Relaxed structures: CaLa2ThN4

In CaLa2ThN4, one Th atom in 4 was replaced by Sc, Ce or Lu. All runs used one cell of 32 atoms, in which the atoms and the lattice relaxed.

CaLa2ThN4 (I4/mmm), relaxed in r2SCAN:
{"group": "I4/mmm", "cell": {"a": 5.154, "c": 10.709}, "sites": [["Ca", "2a", 0, 0, 0], ["La", "4d", 0, 0.5, 0.25], ["N", "4c", 0, 0.5, 0], ["N", "4e", 0, 0, 0.2746], ["Th", "2b", 0, 0, 0.5]]}

CaLa2ThN4 (I4/mmm), relaxed in PBEsol:
{"group": "I4/mmm", "cell": {"a": 5.107, "c": 10.63}, "sites": [["Ca", "2a", 0, 0, 0], ["La", "4d", 0, 0.5, 0.25], ["N", "4c", 0, 0.5, 0], ["N", "4e", 0, 0, 0.2747], ["Th", "2b", 0, 0, 0.5]]}

CaLa2ThN4 (I4/mmm), relaxed in r2SCAN+rVV10+SOC:
{"group": "I4/mmm", "cell": {"a": 5.141, "c": 10.662}, "sites": [["Ca", "2a", 0, 0, 0], ["La", "4d", 0, 0.5, 0.25], ["N", "4c", 0, 0.5, 0], ["N", "4e", 0, 0, 0.274], ["Th", "2b", 0, 0, 0.5]]}

Ce substituting for Th in CaLa2ThN4 (I4/mmm), 1 in 4, relaxed in r2SCAN:
{"group": "I4/mmm", "cell": {"a": 7.278, "c": 21.33}, "sites": [["Ca", "4c", 0, 0.5, 0], ["Ca", "4e", 0, 0, 0.247], ["Ce", "2b", 0, 0, 0.5], ["La", "16m", 0.2489, 0.2489, 0.3761], ["N", "4e", 0, 0, 0.1135], ["N", "4e", 0, 0, 0.3919], ["N", "8f", 0.25, 0.25, 0.25], ["N", "8g", 0, 0.5, 0.1365], ["N", "8h", 0.2491, 0.2491, 0], ["Th", "2a", 0, 0, 0], ["Th", "4d", 0, 0.5, 0.25]]}

Ce substituting for Th in CaLa2ThN4 (I4/mmm), 1 in 4, relaxed in PBEsol:
{"group": "I4/mmm", "cell": {"a": 7.212, "c": 21.184}, "sites": [["Ca", "4c", 0, 0.5, 0], ["Ca", "4e", 0, 0, 0.2473], ["Ce", "2b", 0, 0, 0.5], ["La", "16m", 0.2489, 0.2489, 0.376], ["N", "4e", 0, 0, 0.1133], ["N", "4e", 0, 0, 0.3917], ["N", "8f", 0.25, 0.25, 0.25], ["N", "8g", 0, 0.5, 0.1367], ["N", "8h", 0.2495, 0.2495, 0], ["Th", "2a", 0, 0, 0], ["Th", "4d", 0, 0.5, 0.25]]}

Ce substituting for Th in CaLa2ThN4 (I4/mmm), 1 in 4, relaxed in r2SCAN+rVV10+SOC:
{"group": "I4/mmm", "cell": {"a": 7.258, "c": 21.244}, "sites": [["Ca", "4c", 0, 0.5, 0], ["Ca", "4e", 0, 0, 0.2472], ["Ce", "2b", 0, 0, 0.5], ["La", "16m", 0.2489, 0.2489, 0.3761], ["N", "4e", 0, 0, 0.1137], ["N", "4e", 0, 0, 0.3914], ["N", "8f", 0.25, 0.25, 0.25], ["N", "8g", 0, 0.5, 0.1363], ["N", "8h", 0.2493, 0.2493, 0], ["Th", "2a", 0, 0, 0], ["Th", "4d", 0, 0.5, 0.25]]}

Lu substituting for Th in CaLa2ThN4 (I4/mmm), 1 in 4, relaxed in r2SCAN:
{"group": "I4/mmm", "cell": {"a": 7.241, "c": 21.258}, "sites": [["Ca", "4c", 0, 0.5, 0], ["Ca", "4e", 0, 0, 0.2457], ["La", "16m", 0.2466, 0.2466, 0.3781], ["Lu", "2b", 0, 0, 0.5], ["N", "4e", 0, 0, 0.1144], ["N", "4e", 0, 0, 0.3916], ["N", "8f", 0.25, 0.25, 0.25], ["N", "8g", 0, 0.5, 0.1363], ["N", "8h", 0.2485, 0.2485, 0], ["Th", "2a", 0, 0, 0], ["Th", "4d", 0, 0.5, 0.25]]}

Lu substituting for Th in CaLa2ThN4 (I4/mmm), 1 in 4, relaxed in PBEsol:
{"group": "I4/mmm", "cell": {"a": 7.175, "c": 21.105}, "sites": [["Ca", "4c", 0, 0.5, 0], ["Ca", "4e", 0, 0, 0.2457], ["La", "16m", 0.2466, 0.2466, 0.3781], ["Lu", "2b", 0, 0, 0.5], ["N", "4e", 0, 0, 0.1145], ["N", "4e", 0, 0, 0.3918], ["N", "8f", 0.25, 0.25, 0.25], ["N", "8g", 0, 0.5, 0.1365], ["N", "8h", 0.2484, 0.2484, 0], ["Th", "2a", 0, 0, 0], ["Th", "4d", 0, 0.5, 0.25]]}

Lu substituting for Th in CaLa2ThN4 (I4/mmm), 1 in 4, relaxed in r2SCAN+rVV10+SOC:
{"group": "I4/mmm", "cell": {"a": 7.223, "c": 21.137}, "sites": [["Ca", "4c", 0, 0.5, 0], ["Ca", "4e", 0, 0, 0.2459], ["La", "16m", 0.2465, 0.2465, 0.3781], ["Lu", "2b", 0, 0, 0.5], ["N", "4e", 0, 0, 0.1147], ["N", "4e", 0, 0, 0.3911], ["N", "8f", 0.25, 0.25, 0.25], ["N", "8g", 0, 0.5, 0.1364], ["N", "8h", 0.2487, 0.2487, 0], ["Th", "2a", 0, 0, 0], ["Th", "4d", 0, 0.5, 0.25]]}
